Relaxed structures: Ge3Si3N8

In Ge3Si3N8, one N atom in 16 (next to 2 Ge and 2 Si) was replaced by C or S. All runs used one cell of 28 atoms, in which the atoms and the lattice relaxed.

C substituting for N (next to 2 Ge and 2 Si) in Ge3Si3N8 (R-3m), 1 in 16, relaxed in r2SCAN (VASP):
28
Lattice="2.8602 -4.8999 -0.0053 2.8133 4.8728 0 -0.0242 3.2625 9.2715" pbc="T T T"
Si 5.671 -0.026 -0.004
Si 2.838 -1.638 0.576
N 2.856 -3.339 1.149
N 1.348 -0.778 1.133
N 4.32 -0.804 1.149
N 2.807 1.628 1.24
Ge 1.407 0.812 2.323
Ge 4.242 0.799 2.309
Ge 2.814 3.248 2.323
N 2.804 4.878 3.417
N 2.832 0.066 3.501
N 1.473 2.398 3.504
N 4.172 2.388 3.501
Si 2.852 -1.646 4.054
Si 2.817 1.622 4.622
Si 2.816 4.871 5.19
N 1.484 0.852 5.749
N 2.818 3.162 5.749
N 2.875 -1.66 5.817
N 4.18 0.835 5.763
Ge 2.84 -0.038 6.916
Ge 4.266 2.432 6.916
Ge 1.413 2.433 6.963
N 2.823 1.618 8.062
N 1.319 4.03 8.137
N 2.796 6.588 8.137
C 4.291 4.02 8.163
Si 2.766 4.9 8.729

C substituting for N (next to 2 Ge and 2 Si) in Ge3Si3N8 (R-3m), 1 in 16, relaxed in PBEsol (VASP):
28
Lattice="2.8646 -4.9069 -0.005 2.8172 4.8796 0 -0.0239 3.2669 9.2819" pbc="T T T"
Si -0.001 0 0.001
Si 2.843 -1.641 0.575
N 2.862 -3.347 1.148
N 1.35 -0.779 1.133
N 4.329 -0.805 1.148
N 2.812 1.629 1.244
Ge 1.41 0.813 2.326
Ge 4.249 0.8 2.311
Ge 2.819 3.252 2.326
N 2.808 4.885 3.418
N 2.836 0.067 3.506
N 1.477 2.4 3.509
N 4.177 2.39 3.506
Si 2.857 -1.649 4.059
Si 2.822 1.624 4.629
Si 2.819 4.878 5.198
N 2.88 -1.663 5.826
N 4.184 0.838 5.769
N 1.487 0.854 5.755
N 2.821 3.165 5.755
Ge 2.842 -0.037 6.928
Ge 4.27 2.437 6.928
Ge 1.414 2.437 6.971
N 2.828 1.62 8.069
N 1.319 4.035 8.148
N 2.799 6.599 8.148
C 4.298 4.025 8.17
Si 2.771 4.906 8.737

S substituting for N (next to 2 Ge and 2 Si) in Ge3Si3N8 (R-3m), 1 in 16, relaxed in r2SCAN (VASP):
28
Lattice="2.8932 -4.9706 -0.0119 2.8581 4.9503 0 -0.0311 3.3182 9.3725" pbc="T T T"
Si 0.11 -0.063 0.077
Si 2.912 -1.681 0.536
N 1.406 -0.812 1.143
N 2.905 -3.407 1.157
N 4.403 -0.812 1.157
N 2.812 1.677 1.295
Ge 4.307 0.813 2.33
Ge 1.425 0.827 2.383
Ge 2.854 3.303 2.383
N 2.874 0.073 3.537
N 4.232 2.425 3.537
N 2.867 4.945 3.453
N 1.483 2.444 3.551
Si 2.88 -1.663 4.097
Si 2.838 1.661 4.638
Si 2.912 4.919 5.221
N 4.305 0.815 5.784
N 1.534 0.862 5.783
N 2.879 3.19 5.783
N 2.91 -1.68 5.879
Ge 2.964 -0.005 6.898
Ge 4.345 2.386 6.898
Ge 1.465 2.454 7.027
N 2.882 1.636 8.106
N 1.262 4.099 8.246
N 2.798 6.758 8.246
S 4.186 4.184 8.262
Si 2.472 5.173 8.961

S substituting for N (next to 2 Ge and 2 Si) in Ge3Si3N8 (R-3m), 1 in 16, relaxed in PBEsol (VASP):
28
Lattice="2.8936 -4.9743 -0.0108 2.8611 4.9555 0 -0.0284 3.3201 9.3819" pbc="T T T"
Si 0.105 -0.061 0.077
Si 2.916 -1.683 0.535
N 1.41 -0.814 1.144
N 2.911 -3.412 1.155
N 4.411 -0.814 1.155
N 2.818 1.677 1.301
Ge 4.313 0.813 2.332
Ge 1.43 0.825 2.387
Ge 2.861 3.305 2.387
N 2.88 0.072 3.542
N 4.238 2.425 3.542
N 2.871 4.95 3.454
N 1.489 2.444 3.557
Si 2.885 -1.665 4.102
Si 2.849 1.659 4.645
Si 2.917 4.923 5.228
N 4.305 0.818 5.786
N 1.537 0.863 5.79
N 2.882 3.192 5.79
N 2.914 -1.682 5.889
Ge 2.963 -0.006 6.906
Ge 4.348 2.393 6.906
Ge 1.468 2.456 7.035
N 2.89 1.635 8.111
N 1.259 4.098 8.251
S 4.179 4.195 8.278
N 2.803 6.772 8.251
Si 2.453 5.191 8.976
